Relaxed structures: ZrN

In ZrN, every Zr atom was replaced by Ti, Cr, In or Hf. Each began in the structure of ZrN, and the atoms and the lattice relaxed within its symmetry.

InN (Fm-3m), held on the lattice of ZrN, relaxed in PBEsol (VASP):
{"group": "Fm-3m", "cell": {"a": 4.554}, "sites": [["In", "4b", 0, 0, 0.5], ["N", "4a", 0, 0, 0]]}
